Relaxed structures: BiNbO4

In BiNbO4, one Nb atom in 4 was replaced by Zr, Mo or Ta. All runs used one cell of 24 atoms, in which the atoms and the lattice relaxed.

Zr substituting for Nb in BiNbO4 (P2/c), 1 in 4, relaxed in PBE (Quantum ESPRESSO):
24
Lattice="5.0622 0 5.2181 -5.2605 5.8725 0.1996 -5.2605 -5.8725 0.1996" pbc="T T T"
O -2.884 -0.478 0.198
O -5.021 -5.364 0.54
O -5.109 0.49 0.644
O -5.287 -2.283 1.017
O -5.266 3.607 0.967
Bi -1.372 1.682 1.596
Nb -4.014 -1.048 1.704
Nb -3.99 4.824 1.688
Bi -6.632 1.699 1.795
O -2.738 -2.265 2.424
O -2.717 3.59 2.374
O -2.895 -5.383 2.748
O -2.983 0.508 2.851
O 0.141 -0.478 2.993
O -5.14 -0.526 3.295
O -0.112 -3.615 3.488
O -0.258 2.346 3.508
Zr 1.159 1.052 4.205
Bi -1.422 4.129 4.256
Bi -1.519 -1.744 4.354
Nb -4.101 1.052 4.404
O 2.577 2.346 4.901
O -2.83 2.258 5.121
O -3.062 -0.526 5.514

Mo substituting for Nb in BiNbO4 (P2/c), 1 in 4, spin-polarized, relaxed in PBE (Quantum ESPRESSO):
24
Lattice="5.0022 0 5.1185 -5.28 5.7149 0.2749 -5.28 -5.7149 0.2749" pbc="T T T"
O -2.843 -0.417 0.276
O -5.124 0.419 0.447
O -5.12 -5.32 0.495
O -8.094 -0.399 0.592
O -5.314 -2.283 1.074
O -5.305 3.428 1.089
Bi -1.399 1.578 1.608
Nb -4.029 -1.052 1.734
Nb -4.05 4.663 1.756
Bi -6.679 1.582 1.882
O -2.774 -2.287 2.401
O -2.765 3.432 2.416
O 0.044 -0.417 2.94
O -2.955 -5.296 3.043
O -2.958 0.394 2.995
O -5.265 -0.399 3.173
O -0.157 -3.431 3.497
O -0.154 2.264 3.502
Mo 1.102 1.058 4.167
Bi -1.526 -1.554 4.31
Bi -1.551 4.161 4.298
Nb -4.178 1.045 4.442
O 2.358 2.264 4.831
O -2.919 2.284 5.112

Ta substituting for Nb in BiNbO4 (P2/c), 1 in 4, relaxed in PBE (Quantum ESPRESSO):
24
Lattice="5.0103 0 5.1333 -5.2859 5.7463 0.2732 -5.2859 -5.7463 0.2732" pbc="T T T"
O -2.859 -0.423 0.25
O -5.097 -5.312 0.529
O -8.117 -0.438 0.541
O -5.118 0.44 0.534
O -5.325 -2.277 1.079
O -5.303 3.473 1.093
Bi -1.4 1.607 1.611
Nb -4.054 -1.041 1.746
Nb -4.032 4.706 1.75
Bi -6.686 1.601 1.884
O -2.783 -2.273 2.402
O -2.761 3.469 2.416
O -2.968 -5.306 2.961
O 0.059 -0.423 2.972
O -2.989 0.434 2.966
O -5.255 -0.438 3.227
O -0.162 -3.468 3.509
O -0.169 2.287 3.515
Ta 1.105 1.013 4.178
Bi -1.569 -1.622 4.325
Bi -1.507 4.124 4.303
Nb -4.181 1.05 4.451
O 2.38 2.287 4.841
O -2.913 2.278 5.119
